VWSi2C4 (P3m1)

This crystal was derived from WSiC2 (P63mc; itself made from SiC by substitution) by making a 1 + 1 superlattice of W and V (0001) planes (on the ordered crystal's own axes).

Method
The geometry is from PBE (Quantum ESPRESSO, 50 Ry cutoff) under symmetry constraints. Single-point runs followed with SCAN (GPAW). Values from the machine-learned potential PET-MAD-S 1.6 follow a separate relaxation.

Computing times, on virtual CPUs of a shared server
Method | k-points | One run
PBE (Quantum ESPRESSO) | 13×13×3 | 2.5 min on 2 CPUs
SCAN (GPAW) | 13×13×3 | not given
PET-MAD-S 1.6 | n/a | under 1 s on 1 CPU
One run is the wall time to compute the 8-atom cell from scratch, at fixed geometry with those k-points, plus any analysis of its bands, orbitals and charges, which differs between methods.

The density of states is a broadened average over interpolated bands, and can be 20% or more from the value at the Fermi level itself. The formation energy's elemental references include diamond-cubic C.

Structure
The crystal is trigonal (P3m1). Its primitive cell in POSCAR format:
VWSi2C4
1.0
3.1086 0 0
-1.5543 2.6921 0
0 0 10.9171
C Si V W
4 2 1 1
Direct
0.3333 0.6667 0.7524
0.6667 0.3333 0.2701
0 0 0.5018
0 0 0.9817
0.3333 0.6667 0.932
0.6667 0.3333 0.4493
0 0 0.6856
0 0 0.179

Stability
At 0 K, PET-MAD-S 1.6 finds no imaginary vibration in a supercell of 32 atoms. In PBE it is unstable against its elements.

Properties
Property | PBE | PET-MAD-S 1.6 | SCAN
Formation energy (eV/atom) | 0.182 | 0.085 | n/a
Volume per atom (Å³) | 11.42 | 11.17 | n/a
Bulk modulus (GPa) | n/a | 228 | n/a
Density of states within 0.4 eV of E_F (states/eV per atom) | 0.47 | n/a | 0.42

It has no band gap in PBE, and the states at the Fermi level are mainly V d and W d.